Crystal record: FePd2Au (R-3m)

The starting structure is a calculated one from the Alexandria database (agm001957242).

The geometry is from PBEsol (VASP, 500 eV cutoff) under symmetry constraints. Values from the machine-learned potential PET-OMat-S and r2SCAN (VASP) follow a separate relaxation.

Computing times, on virtual CPUs of a shared AMD EPYC server
Method | k-points | One run
PBEsol (VASP) | 14×14×14 | not given
r2SCAN (VASP) | 14×14×14 | not given
PET-OMat-S | n/a | under 1 s on 1 CPU
PBEsol+DMFT (w2dynamics) | 14×14×14 | 14 min on 8 CPUs
One run is the wall time to compute the 4-atom cell from scratch, at fixed geometry with those k-points, plus any analysis of its bands, orbitals and charges, which differs between methods. DMFT's k-points and times are for primitive cells, which can have fewer atoms, and one run covers its bands and all the iterations of its loop.

The anisotropy is the energy with the spins across an axis, as a mean over such directions, less that with them along it. Here that axis is the crystal's main axis of symmetry. It is the spin-orbit part alone, with no dipolar or shape energy, for a perfectly ordered crystal at 0 K, from the magnetic force theorem on a finer k-mesh than the one listed (in the first method, 26×26×26). In tests on 17 metals, PBEsol gave the measured sign for 16, but came within a factor of two for only 10. Bulk FePd2Au was computed with parallel spins. At its relaxed geometry under PBEsol, the lower of two antiparallel starts ends within 15 meV per magnetic atom, so the true order is left open.

The crystal is trigonal, R-3m (No. 166, hexagonal axes), with a = 2.757 Å, c = 26.561 Å. Its sites are Fe 3a (0, 0, 0); Pd 6c (0, 0, 0.2564); Au 3b (0, 0, 1/2).

Property | Method and value
Formation energy (eV/atom) | PBEsol gives −0.041, PET-OMat-S gives −0.067, r2SCAN gives −0.101
Spin moment per atom (μB) | PBEsol gives 0.89, r2SCAN gives 0.97
Volume per atom (Å³) | PBEsol gives 14.57, PET-OMat-S gives 15.33, r2SCAN gives 15.11
Magnetocrystalline anisotropy (positive for an easy axis), in meV/atom | PBEsol gives 0.006
Magnetocrystalline anisotropy per volume (positive for an easy axis), in MJ/m³ | PBEsol gives 0.07

It has no band gap in PBEsol, and the states at the Fermi level are mainly Pd d and Fe d. Dynamical mean-field theory (PBEsol+DMFT in w2dynamics; U = 6.6 eV and J = 0.82 eV on Fe d; U = 5.1 eV and J = 0.7 eV on Pd d) describes the paramagnet at 600 K. Such results depend on U and J. The paramagnet is a metal whose carriers scatter strongly off the large moments of Fe, so no mass enhancement is given. It has unscreened d moments of up to 2.8 μB.

At 0 K, PET-OMat-S finds no imaginary vibration in a supercell of 64 atoms.